Relaxed structures: La2PdGa

In La2PdGa, every Pd atom was replaced by Zn, Rh or Pt. Each began in the structure of La2PdGa, and the atoms and the lattice relaxed within its symmetry.

La2PdGa (P4/mmm), relaxed in WC (SIESTA):
{"group": "P4/mmm", "cell": {"a": 3.645, "c": 7.482}, "sites": [["Ga", "1d", 0.5, 0.5, 0.5], ["La", "2g", 0, 0, 0.238], ["Pd", "1c", 0.5, 0.5, 0]]}

La2ZnGa (P4/mmm), relaxed in PBEsol (our DFT code):
{"group": "P4/mmm", "cell": {"a": 3.671, "c": 7.509}, "sites": [["Ga", "1d", 0.5, 0.5, 0.5], ["La", "2g", 0, 0, 0.2517], ["Zn", "1c", 0.5, 0.5, 0]]}

La2ZnGa (P4/mmm), relaxed in TM (VASP):
{"group": "P4/mmm", "cell": {"a": 3.694, "c": 7.505}, "sites": [["Ga", "1d", 0.5, 0.5, 0.5], ["La", "2g", 0, 0, 0.2515], ["Zn", "1c", 0.5, 0.5, 0]]}

La2ZnGa (P4/mmm), relaxed in WC (SIESTA):
{"group": "P4/mmm", "cell": {"a": 3.698, "c": 7.449}, "sites": [["Ga", "1d", 0.5, 0.5, 0.5], ["La", "2g", 0, 0, 0.2485], ["Zn", "1c", 0.5, 0.5, 0]]}

La2RhGa (P4/mmm), unstable to distortion according to a learned potential, relaxed in PBEsol (our DFT code):
{"group": "P4/mmm", "cell": {"a": 3.695, "c": 6.916}, "sites": [["Ga", "1d", 0.5, 0.5, 0.5], ["La", "2g", 0, 0, 0.2334], ["Rh", "1c", 0.5, 0.5, 0]]}

La2RhGa (P4/mmm), unstable to distortion according to a learned potential, relaxed in TM (VASP):
{"group": "P4/mmm", "cell": {"a": 3.716, "c": 6.94}, "sites": [["Ga", "1d", 0.5, 0.5, 0.5], ["La", "2g", 0, 0, 0.2359], ["Rh", "1c", 0.5, 0.5, 0]]}

La2RhGa (P4/mmm), unstable to distortion according to a learned potential, relaxed in WC (SIESTA):
{"group": "P4/mmm", "cell": {"a": 3.697, "c": 7.004}, "sites": [["Ga", "1d", 0.5, 0.5, 0.5], ["La", "2g", 0, 0, 0.234], ["Rh", "1c", 0.5, 0.5, 0]]}

La2PtGa (P4/mmm), relaxed in PBEsol (our DFT code):
{"group": "P4/mmm", "cell": {"a": 3.676, "c": 7.279}, "sites": [["Ga", "1d", 0.5, 0.5, 0.5], ["La", "2g", 0, 0, 0.2353], ["Pt", "1c", 0.5, 0.5, 0]]}

La2PtGa (P4/mmm), relaxed in TM (VASP):
{"group": "P4/mmm", "cell": {"a": 3.671, "c": 7.377}, "sites": [["Ga", "1d", 0.5, 0.5, 0.5], ["La", "2g", 0, 0, 0.2369], ["Pt", "1c", 0.5, 0.5, 0]]}

La2PtGa (P4/mmm), relaxed in WC (SIESTA):
{"group": "P4/mmm", "cell": {"a": 3.668, "c": 7.353}, "sites": [["Ga", "1d", 0.5, 0.5, 0.5], ["La", "2g", 0, 0, 0.2351], ["Pt", "1c", 0.5, 0.5, 0]]}
